Relaxed structures: Ag2InSnTe4

In Ag2InSnTe4, one Ag atom in 8 was replaced by Na, Pb or Bi. All runs used one cell of 32 atoms, in which the atoms and the lattice relaxed.

Ag2InSnTe4 (I-42m), relaxed in HSE06:
{"group": "I-42m", "cell": {"a": 6.588, "c": 13.005}, "sites": [["Ag", "4d", 0, 0.5, 0.25], ["In", "2a", 0, 0, 0], ["Sn", "2b", 0, 0, 0.5], ["Te", "8i", 0.2427, 0.2427, 0.8703]]}

Ag2InSnTe4 (I-42m), relaxed in HSEsol:
{"group": "I-42m", "cell": {"a": 6.516, "c": 12.752}, "sites": [["Ag", "4d", 0, 0.5, 0.25], ["In", "2a", 0, 0, 0], ["Sn", "2b", 0, 0, 0.5], ["Te", "8i", 0.2426, 0.2426, 0.8688]]}

Na substituting for Ag in Ag2InSnTe4 (I-42m), 1 in 8, relaxed in r2SCAN:
{"group": "I-4", "cell": {"a": 9.336, "c": 26.184}, "sites": [["Ag", "2a", 0, 0, 0], ["Ag", "2b", 0, 0, 0.5], ["Ag", "2c", 0, 0.5, 0.25], ["Ag", "4e", 0, 0, 0.2478], ["Ag", "4f", 0, 0.5, 0.5032], ["In", "8g", 0.2455, 0.7493, 0.3765], ["Na", "2d", 0, 0.5, 0.75], ["Sn", "8g", 0.2459, 0.7479, 0.1228], ["Te", "8g", 0.0042, 0.2362, 0.6854], ["Te", "8g", 0.007, 0.7469, 0.4429], ["Te", "8g", 0.0091, 0.2517, 0.19], ["Te", "8g", 0.0097, 0.7522, 0.9402]]}

Na substituting for Ag in Ag2InSnTe4 (I-42m), 1 in 8, relaxed in PBEsol:
{"group": "I-4", "cell": {"a": 9.275, "c": 25.679}, "sites": [["Ag", "2a", 0, 0, 0], ["Ag", "2b", 0, 0, 0.5], ["Ag", "2c", 0, 0.5, 0.25], ["Ag", "4e", 0, 0, 0.2475], ["Ag", "4f", 0, 0.5, 0.5037], ["In", "8g", 0.245, 0.7487, 0.3766], ["Na", "2d", 0, 0.5, 0.75], ["Sn", "8g", 0.2455, 0.7474, 0.1227], ["Te", "8g", 0.0038, 0.234, 0.686], ["Te", "8g", 0.0065, 0.7466, 0.4446], ["Te", "8g", 0.0085, 0.2517, 0.1914], ["Te", "8g", 0.0091, 0.7525, 0.9414]]}

Na substituting for Ag in Ag2InSnTe4 (I-42m), 1 in 8, relaxed in HSE06:
{"group": "I-4", "cell": {"a": 9.326, "c": 26.333}, "sites": [["Ag", "2a", 0, 0, 0], ["Ag", "2b", 0, 0, 0.5], ["Ag", "2c", 0, 0.5, 0.25], ["Ag", "4e", 0, 0, 0.2478], ["Ag", "4f", 0, 0.5, 0.5029], ["In", "8g", 0.2458, 0.749, 0.3766], ["Na", "2d", 0, 0.5, 0.75], ["Sn", "8g", 0.2466, 0.7479, 0.123], ["Te", "8g", 0.0048, 0.2366, 0.6848], ["Te", "8g", 0.0065, 0.747, 0.442], ["Te", "8g", 0.0086, 0.2517, 0.1891], ["Te", "8g", 0.009, 0.752, 0.9395]]}

Pb substituting for Ag in Ag2InSnTe4 (I-42m), 1 in 8, relaxed in r2SCAN:
{"group": "I-4", "cell": {"a": 9.437, "c": 26.134}, "sites": [["Ag", "2a", 0, 0, 0], ["Ag", "2b", 0, 0, 0.5], ["Ag", "2c", 0, 0.5, 0.25], ["Ag", "4e", 0, 0, 0.2414], ["Ag", "4f", 0, 0.5, 0.5041], ["In", "8g", 0.2436, 0.2552, 0.1216], ["Pb", "2d", 0, 0.5, 0.75], ["Sn", "8g", 0.245, 0.7467, 0.1218], ["Te", "8g", 0.0088, 0.7463, 0.4444], ["Te", "8g", 0.0106, 0.2553, 0.1894], ["Te", "8g", 0.0107, 0.2229, 0.6843], ["Te", "8g", 0.0114, 0.7527, 0.9407]]}

Pb substituting for Ag in Ag2InSnTe4 (I-42m), 1 in 8, relaxed in PBEsol:
{"group": "I-4", "cell": {"a": 9.354, "c": 25.696}, "sites": [["Ag", "2a", 0, 0, 0], ["Ag", "2b", 0, 0, 0.5], ["Ag", "2c", 0, 0.5, 0.25], ["Ag", "4e", 0, 0, 0.2412], ["Ag", "4f", 0, 0.5, 0.5042], ["In", "8g", 0.2437, 0.2554, 0.1215], ["Pb", "2d", 0, 0.5, 0.75], ["Sn", "8g", 0.2448, 0.7465, 0.1217], ["Te", "8g", 0.0083, 0.7463, 0.4459], ["Te", "8g", 0.0097, 0.2205, 0.685], ["Te", "8g", 0.0101, 0.2554, 0.1905], ["Te", "8g", 0.0107, 0.7528, 0.9419]]}

Pb substituting for Ag in Ag2InSnTe4 (I-42m), 1 in 8, relaxed in HSE06:
{"group": "I-4", "cell": {"a": 9.419, "c": 26.328}, "sites": [["Ag", "2a", 0, 0, 0], ["Ag", "2b", 0, 0, 0.5], ["Ag", "2c", 0, 0.5, 0.25], ["Ag", "4e", 0, 0, 0.2426], ["Ag", "4f", 0, 0.5, 0.5039], ["In", "8g", 0.2431, 0.2544, 0.1217], ["Pb", "2d", 0, 0.5, 0.75], ["Sn", "8g", 0.245, 0.7461, 0.1218], ["Te", "8g", 0.0096, 0.7463, 0.4435], ["Te", "8g", 0.0102, 0.2547, 0.1887], ["Te", "8g", 0.0107, 0.7526, 0.9399], ["Te", "8g", 0.0109, 0.2248, 0.6836]]}

Bi substituting for Ag in Ag2InSnTe4 (I-42m), 1 in 8, relaxed in r2SCAN:
{"group": "I-4", "cell": {"a": 9.485, "c": 25.963}, "sites": [["Ag", "2a", 0, 0, 0], ["Ag", "2b", 0, 0, 0.5], ["Ag", "2c", 0, 0.5, 0.25], ["Ag", "4e", 0, 0, 0.2373], ["Ag", "4f", 0, 0.5, 0.5031], ["Bi", "2d", 0, 0.5, 0.75], ["In", "8g", 0.2367, 0.2529, 0.121], ["Sn", "8g", 0.2469, 0.248, 0.3775], ["Te", "8g", 0.0059, 0.2575, 0.1885], ["Te", "8g", 0.0109, 0.7475, 0.4439], ["Te", "8g", 0.0117, 0.7524, 0.9413], ["Te", "8g", 0.0245, 0.2261, 0.6892]]}

Bi substituting for Ag in Ag2InSnTe4 (I-42m), 1 in 8, relaxed in PBEsol:
{"group": "I-4", "cell": {"a": 9.395, "c": 25.566}, "sites": [["Ag", "2a", 0, 0, 0], ["Ag", "2b", 0, 0, 0.5], ["Ag", "2c", 0, 0.5, 0.25], ["Ag", "4e", 0, 0, 0.238], ["Ag", "4f", 0, 0.5, 0.5028], ["Bi", "2d", 0, 0.5, 0.75], ["In", "8g", 0.2379, 0.2528, 0.1209], ["Sn", "8g", 0.2469, 0.2496, 0.3778], ["Te", "8g", 0.0069, 0.2572, 0.1899], ["Te", "8g", 0.0105, 0.7478, 0.4453], ["Te", "8g", 0.011, 0.7521, 0.9427], ["Te", "8g", 0.0207, 0.2236, 0.6892]]}

Bi substituting for Ag in Ag2InSnTe4 (I-42m), 1 in 8, relaxed in HSE06:
{"group": "I-4", "cell": {"a": 9.473, "c": 26.154}, "sites": [["Ag", "2a", 0, 0, 0], ["Ag", "2b", 0, 0, 0.5], ["Ag", "2c", 0, 0.5, 0.25], ["Ag", "4e", 0, 0, 0.2396], ["Ag", "4f", 0, 0.5, 0.5029], ["Bi", "2d", 0, 0.5, 0.75], ["In", "8g", 0.2364, 0.2507, 0.121], ["Sn", "8g", 0.2456, 0.2502, 0.3772], ["Te", "8g", 0.0077, 0.2561, 0.1885], ["Te", "8g", 0.0096, 0.7524, 0.9405], ["Te", "8g", 0.0128, 0.7476, 0.443], ["Te", "8g", 0.0235, 0.2301, 0.6882]]}

Bi substituting for Ag in Ag2InSnTe4 (I-42m), 1 in 8, relaxed in HSEsol:
{"group": "I-4", "cell": {"a": 9.37, "c": 25.63}, "sites": [["Ag", "2a", 0, 0, 0], ["Ag", "2b", 0, 0, 0.5], ["Ag", "2c", 0, 0.5, 0.25], ["Ag", "4e", 0, 0, 0.2391], ["Ag", "4f", 0, 0.5, 0.5033], ["Bi", "2d", 0, 0.5, 0.75], ["In", "8g", 0.2364, 0.2523, 0.121], ["Sn", "8g", 0.2461, 0.2495, 0.3775], ["Te", "8g", 0.0068, 0.2566, 0.189], ["Te", "8g", 0.0108, 0.7526, 0.9412], ["Te", "8g", 0.0119, 0.7473, 0.4441], ["Te", "8g", 0.0236, 0.2272, 0.6886]]}
